Crystal record: La2PbGeO6 (P4/mmm)

This crystal was derived from La2CdGeO6 (P4/mmm; itself made from LaCoO3 by substitution) by replacing Cd by Zn, then replacing Zn by Pb.

Method
PBEsol: plane-wave DFT (VASP), gave the structure
MACE-MPA-0: machine-learned potential, relaxed for itself

Computing times, on virtual CPUs of a shared server
Method | k-points | One run
PBEsol (VASP) | 8×8×4 | not given
r2SCAN (GPAW) | 8×8×4 | 10 min on 8 CPUs
HSE06 (VASP) | 4×4×2 | not given
MACE-MPA-0 | n/a | under 1 s on 1 CPU
One run is the wall time to compute the 10-atom cell from scratch, at fixed geometry with those k-points, plus any analysis of its bands, orbitals and charges, which differs between methods.

A machine-learned potential finds that this structure, once disturbed, distorts and gains at least 554 meV per atom. The density of states is a broadened average over interpolated bands, and can be 20% or more from the value at the Fermi level itself.

Properties
Property | Method and value
Formation energy (eV/atom) | PBEsol gives −1.970, MACE-MPA-0 gives −2.034
Volume per atom (Å³) | PBEsol gives 14.21, MACE-MPA-0 gives 14.89
Density of states at E_F (states/eV per atom) | PBEsol gives 0.53
Highest phonon at Γ (cm⁻¹) | PBEsol gives 680, MACE-MPA-0 gives 624

It has no band gap in PBEsol. In Quantum ESPRESSO, PBEsol gives a density of states at E_F of 0.47 states/eV per atom.

Stability
At 0 K, PBEsol finds it unstable, with imaginary vibration at the zone centre (down to 233i cm⁻¹).

Structure
data_La2PbGeO6
_symmetry_space_group_name_H-M 'P4/mmm'
_symmetry_Int_Tables_number 123
_cell_length_a 4.176
_cell_length_b 4.176
_cell_length_c 8.148
_cell_angle_alpha 90
_cell_angle_beta 90
_cell_angle_gamma 90
loop_
_atom_site_label
_atom_site_fract_x
_atom_site_fract_y
_atom_site_fract_z
O1 0 0 0.2253
O2 0 0.5 0
O3 0 0.5 0.5
Ge1 0 0 0
Pb1 0 0 0.5
La1 0.5 0.5 0.2295